Relaxed structures: W3CrCN3

One point defect at a time was put into W3CrCN3: Cr-on-W antisite (site 2 of 3); N interstitial; H interstitial. The perfect cell has 32 atoms. Its lattice was held, and the atoms relaxed.

W3CrCN3 (P3m1), relaxed in r2SCAN:
{"group": "P3m1", "cell": {"a": 2.839, "c": 11.172}, "sites": [["C", "1b", "1/3", "2/3", 0.5096], ["Cr", "1c", "2/3", "1/3", 0.6235], ["N", "1b", "1/3", "2/3", 0.2537], ["N", "1b", "1/3", "2/3", 0.7436], ["N", "1b", "1/3", "2/3", 0.994], ["W", "1c", "2/3", "1/3", 0.125], ["W", "1c", "2/3", "1/3", 0.3844], ["W", "1c", "2/3", "1/3", 0.8663]]}

W3CrCN3 (P3m1), relaxed in r2SCAN+rVV10:
{"group": "P3m1", "cell": {"a": 2.832, "c": 11.158}, "sites": [["C", "1c", "2/3", "1/3", 0.5097], ["Cr", "1b", "1/3", "2/3", 0.6237], ["N", "1c", "2/3", "1/3", 0.2538], ["N", "1c", "2/3", "1/3", 0.7432], ["N", "1c", "2/3", "1/3", 0.994], ["W", "1b", "1/3", "2/3", 0.125], ["W", "1b", "1/3", "2/3", 0.3844], ["W", "1b", "1/3", "2/3", 0.8662]]}

A neutral Cr-on-W antisite (site 2 of 3) in W3CrCN3 (P3m1), 32-atom cell, relaxed in r2SCAN:
{"group": "P3m1", "cell": {"a": 5.678, "c": 11.172}, "sites": [["C", "1b", "1/3", "2/3", 0.4915], ["C", "3d", 0.3278, 0.1639, 0.4928], ["Cr", "1a", 0, 0, 0.3775], ["Cr", "1a", 0, 0, 0.6112], ["Cr", "3d", 0.5018, 0.0035, 0.3782], ["N", "1b", "1/3", "2/3", 0.0043], ["N", "1b", "1/3", "2/3", 0.2551], ["N", "1b", "1/3", "2/3", 0.7461], ["N", "3d", 0.3318, 0.1659, 0.7459], ["N", "3d", 0.3329, 0.1664, 0.2571], ["N", "3d", 0.3331, 0.1666, 0.0053], ["W", "1a", 0, 0, 0.1319], ["W", "1a", 0, 0, 0.8681], ["W", "3d", 0.5002, 0.0004, 0.6164], ["W", "3d", 0.5011, 0.0022, 0.1341], ["W", "3d", 0.503, 0.006, 0.875]]}

A neutral Cr-on-W antisite (site 2 of 3) in W3CrCN3 (P3m1), 32-atom cell, relaxed in PBEsol:
{"group": "P3m1", "cell": {"a": 5.652, "c": 11.123}, "sites": [["C", "1b", "1/3", "2/3", 0.491], ["C", "3d", 0.3274, 0.1637, 0.4925], ["Cr", "1a", 0, 0, 0.3771], ["Cr", "1a", 0, 0, 0.6124], ["Cr", "3d", 0.5012, 0.0023, 0.3775], ["N", "1b", "1/3", "2/3", 0.0048], ["N", "1b", "1/3", "2/3", 0.257], ["N", "1b", "1/3", "2/3", 0.7455], ["N", "3d", 0.3312, 0.1656, 0.7449], ["N", "3d", 0.333, 0.1665, 0.2584], ["N", "3d", 0.3331, 0.1666, 0.005], ["W", "1a", 0, 0, 0.1321], ["W", "1a", 0, 0, 0.8686], ["W", "3d", 0.5002, 0.0004, 0.6166], ["W", "3d", 0.5008, 0.0017, 0.1341], ["W", "3d", 0.5023, 0.0046, 0.8748]]}

A neutral Cr-on-W antisite (site 2 of 3) in W3CrCN3 (P3m1), 32-atom cell, relaxed in r2SCAN+rVV10:
{"group": "P3m1", "cell": {"a": 5.665, "c": 11.158}, "sites": [["C", "1b", "1/3", "2/3", 0.4913], ["C", "3d", 0.3276, 0.1638, 0.4927], ["Cr", "1a", 0, 0, 0.3775], ["Cr", "1a", 0, 0, 0.6117], ["Cr", "3d", 0.5017, 0.0034, 0.378], ["N", "1b", "1/3", "2/3", 0.0044], ["N", "1b", "1/3", "2/3", 0.2555], ["N", "1b", "1/3", "2/3", 0.746], ["N", "3d", 0.3315, 0.1657, 0.7455], ["N", "3d", 0.3329, 0.1664, 0.2575], ["N", "3d", 0.333, 0.1665, 0.0053], ["W", "1a", 0, 0, 0.132], ["W", "1a", 0, 0, 0.8683], ["W", "3d", 0.5002, 0.0004, 0.6164], ["W", "3d", 0.5011, 0.0021, 0.1341], ["W", "3d", 0.503, 0.006, 0.8749]]}

A neutral N interstitial in W3CrCN3 (P3m1), 32-atom cell, relaxed in r2SCAN:
{"group": "P3m1", "cell": {"a": 5.678, "c": 11.172}, "sites": [["C", "1a", 0, 0, 0.4931], ["C", "3d", 0.5005, 0.0011, 0.4917], ["Cr", "1c", "2/3", "1/3", 0.3808], ["Cr", "3d", 0.1668, 0.3336, 0.3816], ["N", "1a", 0, 0, 0.062], ["N", "1a", 0, 0, 0.2735], ["N", "1a", 0, 0, 0.7335], ["N", "1a", 0, 0, 0.9461], ["N", "3d", 0.5009, 0.0018, 0.0183], ["N", "3d", 0.5028, 0.0056, 0.2663], ["N", "3d", 0.5029, 0.0059, 0.7406], ["W", "1c", "2/3", "1/3", 0.1396], ["W", "1c", "2/3", "1/3", 0.6141], ["W", "1c", "2/3", "1/3", 0.8755], ["W", "3d", 0.1668, 0.3335, 0.6141], ["W", "3d", 0.1726, 0.3452, 0.1504], ["W", "3d", 0.1782, 0.3564, 0.8641]]}

A neutral N interstitial in W3CrCN3 (P3m1), 32-atom cell, relaxed in PBEsol:
{"group": "P3m1", "cell": {"a": 5.652, "c": 11.123}, "sites": [["C", "1a", 0, 0, 0.4928], ["C", "3d", 0.5005, 0.0011, 0.4916], ["Cr", "1c", "2/3", "1/3", 0.3802], ["Cr", "3d", 0.1668, 0.3336, 0.3813], ["N", "1a", 0, 0, 0.0627], ["N", "1a", 0, 0, 0.2741], ["N", "1a", 0, 0, 0.7343], ["N", "1a", 0, 0, 0.9468], ["N", "3d", 0.5005, 0.0011, 0.0159], ["N", "3d", 0.5028, 0.0057, 0.2671], ["N", "3d", 0.503, 0.006, 0.741], ["W", "1c", "2/3", "1/3", 0.1389], ["W", "1c", "2/3", "1/3", 0.6147], ["W", "1c", "2/3", "1/3", 0.8753], ["W", "3d", 0.1668, 0.3336, 0.6148], ["W", "3d", 0.173, 0.3459, 0.1502], ["W", "3d", 0.1774, 0.3549, 0.8645]]}

A neutral N interstitial in W3CrCN3 (P3m1), 32-atom cell, relaxed in r2SCAN+rVV10:
{"group": "P3m1", "cell": {"a": 5.665, "c": 11.158}, "sites": [["C", "1a", 0, 0, 0.493], ["C", "3d", 0.5005, 0.0011, 0.4916], ["Cr", "1c", "2/3", "1/3", 0.3808], ["Cr", "3d", 0.1669, 0.3337, 0.3815], ["N", "1a", 0, 0, 0.0621], ["N", "1a", 0, 0, 0.2735], ["N", "1a", 0, 0, 0.7338], ["N", "1a", 0, 0, 0.9462], ["N", "3d", 0.5009, 0.0018, 0.0179], ["N", "3d", 0.5028, 0.0057, 0.2666], ["N", "3d", 0.503, 0.0059, 0.7405], ["W", "1c", "2/3", "1/3", 0.1396], ["W", "1c", "2/3", "1/3", 0.6143], ["W", "1c", "2/3", "1/3", 0.8759], ["W", "3d", 0.1668, 0.3336, 0.6142], ["W", "3d", 0.1726, 0.3453, 0.1503], ["W", "3d", 0.1781, 0.3561, 0.8641]]}

A neutral H interstitial in W3CrCN3 (P3m1), 32-atom cell, relaxed in r2SCAN:
{"group": "P3m1", "cell": {"a": 5.678, "c": 11.172}, "sites": [["C", "1a", 0, 0, 0.4915], ["C", "3d", 0.5022, 0.0044, 0.4928], ["Cr", "1c", "2/3", "1/3", 0.3768], ["Cr", "3d", 0.1612, 0.3223, 0.3765], ["H", "1b", "1/3", "2/3", 0.3872], ["N", "1a", 0, 0, 0.0053], ["N", "1a", 0, 0, 0.2559], ["N", "1a", 0, 0, 0.7473], ["N", "3d", 0.0006, 0.5003, 0.7472], ["N", "3d", 0.0008, 0.5004, 0.0044], ["N", "3d", 0.5026, 0.0052, 0.2522], ["W", "1c", "2/3", "1/3", 0.132], ["W", "1c", "2/3", "1/3", 0.6166], ["W", "1c", "2/3", "1/3", 0.8749], ["W", "3d", 0.1663, 0.3326, 0.1327], ["W", "3d", 0.1665, 0.333, 0.8745], ["W", "3d", 0.1667, 0.3335, 0.6159]]}

A neutral H interstitial in W3CrCN3 (P3m1), 32-atom cell, relaxed in PBEsol:
{"group": "P3m1", "cell": {"a": 5.652, "c": 11.123}, "sites": [["C", "1a", 0, 0, 0.4909], ["C", "3d", 0.5019, 0.0038, 0.4917], ["Cr", "1c", "2/3", "1/3", 0.3759], ["Cr", "3d", 0.161, 0.322, 0.3757], ["H", "1b", "1/3", "2/3", 0.3914], ["N", "1a", 0, 0, 0.0051], ["N", "1a", 0, 0, 0.2567], ["N", "1a", 0, 0, 0.7467], ["N", "3d", 0.0005, 0.5003, 0.7464], ["N", "3d", 0.0007, 0.5003, 0.0045], ["N", "3d", 0.5023, 0.0046, 0.2536], ["W", "1c", "2/3", "1/3", 0.1323], ["W", "1c", "2/3", "1/3", 0.6165], ["W", "1c", "2/3", "1/3", 0.8748], ["W", "3d", 0.1664, 0.3328, 0.1328], ["W", "3d", 0.1666, 0.3332, 0.8746], ["W", "3d", 0.1667, 0.3334, 0.616]]}

A neutral H interstitial in W3CrCN3 (P3m1), 32-atom cell, relaxed in r2SCAN+rVV10:
{"group": "P3m1", "cell": {"a": 5.665, "c": 11.158}, "sites": [["C", "1a", 0, 0, 0.4914], ["C", "3d", 0.5022, 0.0044, 0.4926], ["Cr", "1c", "2/3", "1/3", 0.3767], ["Cr", "3d", 0.1612, 0.3223, 0.3763], ["H", "1b", "1/3", "2/3", 0.3874], ["N", "1a", 0, 0, 0.0052], ["N", "1a", 0, 0, 0.2562], ["N", "1a", 0, 0, 0.7471], ["N", "3d", 0.0006, 0.5003, 0.747], ["N", "3d", 0.0008, 0.5004, 0.0045], ["N", "3d", 0.5025, 0.0051, 0.2526], ["W", "1c", "2/3", "1/3", 0.132], ["W", "1c", "2/3", "1/3", 0.6167], ["W", "1c", "2/3", "1/3", 0.8749], ["W", "3d", 0.1663, 0.3326, 0.1327], ["W", "3d", 0.1665, 0.3329, 0.8745], ["W", "3d", 0.1667, 0.3334, 0.6159]]}
